Relaxed structures: YScAuGa

Biaxial strain was applied to YScAuGa in the (001) plane. Positive strain is tensile. The atoms and the rest of the lattice relaxed, so that the only stress is the imposed one.

YScAuGa (P-43m), -1.6% biaxial strain in the (001) plane, relaxed in PBEsol (VASP):
{"group": "P-42m", "cell": {"a": 6.785, "c": 7.057}, "sites": [["Au", "1b", 0.5, 0.5, 0.5], ["Au", "1d", 0.5, 0.5, 0], ["Au", "2e", 0, 0.5, 0], ["Ga", "1a", 0, 0, 0], ["Ga", "1c", 0, 0, 0.5], ["Ga", "2f", 0, 0.5, 0.5], ["Sc", "4n", 0.2533, 0.2533, 0.7542], ["Y", "4n", 0.2461, 0.2461, 0.2531]]}

YScAuGa (P-43m), -0.8% biaxial strain in the (001) plane, relaxed in PBEsol (VASP):
{"group": "P-42m", "cell": {"a": 6.84, "c": 6.981}, "sites": [["Au", "1b", 0.5, 0.5, 0.5], ["Au", "1d", 0.5, 0.5, 0], ["Au", "2e", 0, 0.5, 0], ["Ga", "1a", 0, 0, 0], ["Ga", "1c", 0, 0, 0.5], ["Ga", "2f", 0, 0.5, 0.5], ["Sc", "4n", 0.2539, 0.2539, 0.7545], ["Y", "4n", 0.2462, 0.2462, 0.2532]]}

YScAuGa (P-43m), +0.8% biaxial strain in the (001) plane, relaxed in PBEsol (VASP):
{"group": "P-42m", "cell": {"a": 6.951, "c": 6.801}, "sites": [["Au", "1b", 0.5, 0.5, 0.5], ["Au", "1d", 0.5, 0.5, 0], ["Au", "2e", 0, 0.5, 0], ["Ga", "1a", 0, 0, 0], ["Ga", "1c", 0, 0, 0.5], ["Ga", "2f", 0, 0.5, 0.5], ["Sc", "4n", 0.2543, 0.2543, 0.7535], ["Y", "4n", 0.2466, 0.2466, 0.2538]]}

YScAuGa (P-43m), +1.6% biaxial strain in the (001) plane, relaxed in PBEsol (VASP):
{"group": "P-42m", "cell": {"a": 7.006, "c": 6.733}, "sites": [["Au", "1b", 0.5, 0.5, 0.5], ["Au", "1d", 0.5, 0.5, 0], ["Au", "2e", 0, 0.5, 0], ["Ga", "1a", 0, 0, 0], ["Ga", "1c", 0, 0, 0.5], ["Ga", "2f", 0, 0.5, 0.5], ["Sc", "4n", 0.2543, 0.2543, 0.7528], ["Y", "4n", 0.2466, 0.2466, 0.2539]]}

YScAuGa (P-43m), +1.6% biaxial strain in the (001) plane, other dimensions held, relaxed in PBEsol (VASP):
{"group": "P-42m", "cell": {"a": 7.006, "c": 6.896}, "sites": [["Au", "1b", 0.5, 0.5, 0.5], ["Au", "1d", 0.5, 0.5, 0], ["Au", "2e", 0, 0.5, 0], ["Ga", "1a", 0, 0, 0], ["Ga", "1c", 0, 0, 0.5], ["Ga", "2f", 0, 0.5, 0.5], ["Sc", "4n", 0.2546, 0.2546, 0.754], ["Y", "4n", 0.2472, 0.2472, 0.2531]]}
